Relaxed structures: CrGeO3

In CrGeO3, the spins of the Cr atoms were started parallel, alternating in sign from one plane of Cr to the next, or absent. The atoms, the lattice and the sizes of the moments relaxed in each state.

CrGeO3 (Pmma), spins ferromagnetic, relaxed in rVV10 (VASP) (doubtful):
{"group": "Pmma", "cell": {"a": 8.295, "b": 3.101, "c": 4.837}, "sites": [["Cr", "2a", 0, 0, 0], ["Ge", "2f", 0.25, 0.5, 0.4593], ["O", "2e", 0.25, 0, 0.6738], ["O", "4j", 0.0785, 0.5, 0.2304]]}

CrGeO3 (Pmma), spins ferromagnetic, relaxed in LDA (our DFT code):
{"group": "Pmma", "cell": {"a": 8.022, "b": 2.997, "c": 4.823}, "sites": [["Cr", "2a", 0, 0, 0], ["Ge", "2f", 0.25, 0.5, 0.4509], ["O", "2e", 0.25, 0, 0.6575], ["O", "4j", 0.0755, 0.5, 0.2313]]}

CrGeO3 (Pmma), spins ferromagnetic, relaxed in r2SCAN+rVV10 (our DFT code):
{"group": "Pmma", "cell": {"a": 8.26, "b": 3.003, "c": 4.972}, "sites": [["Cr", "2a", 0, 0, 0], ["Ge", "2f", 0.25, 0.5, 0.4353], ["O", "2e", 0.25, 0, 0.6322], ["O", "4j", 0.079, 0.5, 0.2298]]}

CrGeO3 (started in Pmma), spins alternating (100) planes, relaxed in rVV10 (VASP):
{"group": "P2/m", "cell": {"a": 4.915, "b": 3.086, "c": 8.247, "beta": 90.12}, "sites": [["Cr", "1a", 0, 0, 0], ["Cr", "1c", 0, 0, 0.5], ["Ge", "2n", 0.4527, 0.5, 0.7503], ["O", "2m", 0.3369, 0, 0.2492], ["O", "2n", 0.2298, 0.5, 0.9233], ["O", "2n", 0.2303, 0.5, 0.5767]]}

CrGeO3 (started in Pmma), spins alternating (100) planes, relaxed in LDA (our DFT code):
{"group": "P2/m", "cell": {"a": 4.928, "b": 2.997, "c": 7.763, "beta": 90.0}, "sites": [["Cr", "1a", 0, 0, 0], ["Cr", "1c", 0, 0, 0.5], ["Ge", "2n", 0.4494, 0.5, 0.25], ["O", "2m", 0.3501, 0, 0.75], ["O", "2n", 0.2325, 0.5, 0.43], ["O", "2n", 0.2326, 0.5, 0.0699]]}

CrGeO3 (Pmma), spins alternating (100) planes, relaxed in r2SCAN+rVV10 (our DFT code):
{"group": "Pmma", "cell": {"a": 8.017, "b": 3.006, "c": 5.059}, "sites": [["Cr", "2a", 0, 0, 0], ["Ge", "2f", 0.25, 0.5, 0.5641], ["O", "2e", 0.25, 0, 0.3718], ["O", "4j", 0.0743, 0.5, 0.7685]]}

CrGeO3 (Pmma), no spin, relaxed in rVV10 (VASP):
{"group": "Pmma", "cell": {"a": 7.054, "b": 2.738, "c": 5.628}, "sites": [["Cr", "2a", 0, 0, 0], ["Ge", "2f", 0.25, 0.5, 0.5192], ["O", "2e", 0.25, 0, 0.0565], ["O", "4j", 0.0361, 0.5, 0.7517]]}

CrGeO3 (Pmma), no spin, relaxed in LDA (our DFT code):
{"group": "Pmma", "cell": {"a": 6.86, "b": 2.618, "c": 5.434}, "sites": [["Cr", "2a", 0, 0, 0], ["Ge", "2f", 0.25, 0.5, 0.5117], ["O", "2e", 0.25, 0, 0.0573], ["O", "4j", 0.0355, 0.5, 0.7449]]}

CrGeO3 (Pmma), no spin, relaxed in r2SCAN+rVV10 (our DFT code):
{"group": "Pmma", "cell": {"a": 6.903, "b": 2.651, "c": 5.548}, "sites": [["Cr", "2a", 0, 0, 0], ["Ge", "2f", 0.25, 0.5, 0.5291], ["O", "2e", 0.25, 0, 0.0548], ["O", "4j", 0.0363, 0.5, 0.7469]]}
